Crystal record: Li5Fe2Mn5O12 (C2)

The starting structure is Materials Project mp-753750.

Method
VASP relaxed the atoms and the lattice in PBE+U, with PBE PAW potentials (Li_sv, O, Mn_pv, Fe_pv), a 520 eV cutoff, Gaussian smearing of 0.05 eV, U = 3.9 eV on Mn d, U = 5.3 eV on Fe d and 5×5×2 k-points along the computed cell's own vectors. r2SCAN was run once at that geometry, with no U, from the same starting spins. The spins are collinear and spin–orbit coupling is left out, so no moment has an orbital part. An atom's moment is the part within a sphere round it, so the atoms' moments needn't add up to the cell's. In a test, such moments on V to Ni lay typically 0.2 to 0.4 μB from measured ordered moments. In a test, a search of spin orders like the one below ended with antiparallel spins for three in four known antiferromagnets, and with parallel ones for seven in eight ferromagnets.

Computing times, on virtual CPUs of a shared Intel Xeon server
Method | k-points | Work | Runs | Total CPU time
PBE+U (VASP) | 5×5×2 | 1 cell of 24 atoms, relaxed | 18 | 6.9 h
r2SCAN (VASP) | 5×5×2 | 1 cell of 24 atoms, fixed geometry | 1 | 72 min
A total includes any relaxation, mostly from another method's geometry, and further runs for band edges, spin states, other properties or references, whose cells and meshes can differ.

In a metal, r2SCAN tends to overstate moments. The PBE+U formation energy is against the pure elements, each relaxed by the same method but with no U on Mn or Fe. It includes the fitted corrections of Wang et al. (2021) that the Materials Project uses: −0.687 eV for each O, −1.668 eV for each Mn and −2.256 eV for each Fe. In a test on known compounds, such values lay typically 0.05 eV per atom from measured enthalpies, and over 0.18 in one case of ten. It doesn't show whether the crystal is stable against other compounds.

Results
Net spin moment of the 24-atom cell: PBE+U gives 4.00 μB, r2SCAN gives 4.00 μB
Formation energy: PBE+U gives −2.040 eV/atom
Volume: PBE+U gives 9.69 Å³ per atom

In PBE+U the state given has antiparallel spins that don't cancel, and no gap or one of under 0.1 eV. Its spins started with sizes of 5 μB on Mn and 5 μB on Fe. The crystal was first relaxed from a start with parallel spins, and two other patterns of signs were then tried at that geometry. The lower lay 31 meV per atom of Fe or Mn below the first state, so it was relaxed in its turn and is the one given. The first had parallel spins, with a net moment of 32.00 μB for this cell. An order that wasn't tried may lie lower. The relaxation kept the symmetry of the atoms and their starting spins. Any distortions of under 0.02 Å were then averaged out.

Structure
The crystal is monoclinic (C2). Its 24-atom cell in JSON:
{"lattice_angstrom": [[2.6489, -4.4459, 0.0334], [2.6489, 4.4459, 0.0334], [-1.5637, 0.0, 9.8566]], "species": ["Li", "Li", "Li", "Li", "Li", "O", "O", "O", "O", "O", "O", "O", "O", "O", "O", "O", "O", "Mn", "Mn", "Mn", "Mn", "Mn", "Fe", "Fe"], "fractional": [[0.1614, 0.3179, 0.233], [0.3341, 0.1623, 0.7643], [0.6821, 0.8386, 0.767], [0.8377, 0.6659, 0.2357], [0.0869, 0.9131, 0.0], [0.03, 0.2114, 0.8736], [0.3084, 0.4703, 0.6142], [0.6201, 0.1351, 0.6108], [0.1367, 0.6083, 0.1159], [0.4758, 0.3031, 0.1172], [0.5297, 0.6916, 0.3858], [0.7886, 0.97, 0.1264], [0.2018, 0.0179, 0.3752], [0.8649, 0.3799, 0.3892], [0.3917, 0.8633, 0.8841], [0.6969, 0.5242, 0.8828], [0.9821, 0.7982, 0.6248], [0.4867, 0.9911, 0.2414], [0.0089, 0.5133, 0.7586], [0.9232, 0.0768, 0.5], [0.4244, 0.5756, 0.0], [0.5818, 0.4182, 0.5], [0.7583, 0.2417, 0.0], [0.2509, 0.7491, 0.5]]}

Spin moments in μB, in the same order of atoms:
PBE+U: 0.00 0.00 0.00 0.00 0.00 −0.06 −0.04 −0.04 −0.08 −0.10 −0.04 −0.06 −0.17 −0.04 −0.08 −0.10 −0.17 4.39 4.39 4.32 3.95 −3.81 −4.24 −4.24
r2SCAN: 0.00 0.00 0.00 0.00 0.00 −0.05 −0.06 −0.03 −0.04 −0.09 −0.06 −0.05 −0.17 −0.03 −0.04 −0.09 −0.17 4.23 4.23 4.17 3.80 −3.66 −4.05 −4.04